Relaxed structures: Hf2ZrTiSi4

In Hf2ZrTiSi4, every Ti atom was replaced by V, Nb, Ta or W. Each began in the structure of Hf2ZrTiSi4, and the atoms and the lattice relaxed within its symmetry.

Hf2ZrTaSi4 (Pmm2), unstable to distortion according to a learned potential, relaxed in PBEsol:
{"group": "Pmm2", "cell": {"a": 3.774, "b": 7.478, "c": 4.781}, "sites": [["Hf", "1b", 0, 0.5, 0.092], ["Hf", "1d", 0.5, 0.5, 0.587], ["Si", "2g", 0, 0.2517, 0.5916], ["Si", "2h", 0.5, 0.2441, 0.0203], ["Ta", "1a", 0, 0, 0.0046], ["Zr", "1c", 0.5, 0, 0.4986]]}
